Relaxed structures: SnSi3

In SnSi3, every Sn atom was replaced by C, Ge or Pb. Each began in the structure of SnSi3, and the atoms and the lattice relaxed within its symmetry.

GeSi3 (P-4m2), held on the lattice of SnSi3, relaxed in r2SCAN (VASP):
{"group": "P-4m2", "cell": {"a": 4.031, "c": 5.758}, "sites": [["Ge", "1b", 0.5, 0.5, 0], ["Si", "1d", 0, 0, 0.5], ["Si", "2g", 0, 0.5, 0.7447]]}
